Computed properties of Cu5Sb (C2/m)

Cu5Sb was derived from Ag5In (C2/m) by replacing Ag by Cu, then replacing In by Sb.

How was it computed?
Structure relaxed by PBEsol in our DFT code. Relaxed separately: the machine-learned potential PET-MAD-S 1.6.

Computing times, on virtual CPUs of a shared AMD EPYC server
Method | k-points | One run
PBEsol (our DFT code) | 10×10×9 | 80 s on 1 CPU
r2SCAN (our DFT code) | 10×10×9 | 75 s on 1 CPU
mTASK (VASP) | 10×10×9 | not given
PET-MAD-S 1.6 | n/a | under 1 s on 1 CPU
One run is the wall time to compute the 6-atom cell from scratch, at fixed geometry with those k-points, plus any analysis of its bands, orbitals and charges, which differs between methods.

PBEsol: This metal's shear constants change too much with the k-mesh or smearing to give. The density of states is a broadened average over interpolated bands, and can be 20% or more from the value at the Fermi level itself.

Where are the atoms?
The crystal is monoclinic (C2/m). Its primitive cell in POSCAR format:
Cu5Sb
1.0
-2.4629 -3.9849 0.0377
4.6843 0.049 0.0377
-0.6534 1.1577 4.2274
Cu Sb
5 1
Direct
0 0 0
0.6803 0.3197 0
0.3197 0.6803 0
0.8329 0.1671 0.5
0.1671 0.8329 0.5
0.5 0.5 0.5

What does the calculation predict?
Property | PBEsol | PET-MAD-S 1.6
Formation energy (eV/atom) | 0.081 | 0.104
Volume per atom (Å³) | 13.14 | 13.40
Bulk modulus (GPa) | 135 | 113
Density of states at E_F (states/eV per atom) | 0.28 | n/a
Highest phonon at Γ (cm⁻¹) | 228 | 209

It has no band gap in PBEsol. The hybrid HSE06 in our DFT code has no result, as it relaxes the crystal to another structure.

What is known of its stability?
At 0 K, PBEsol finds no imaginary vibration at the zone centre. In PBEsol it is unstable against its elements.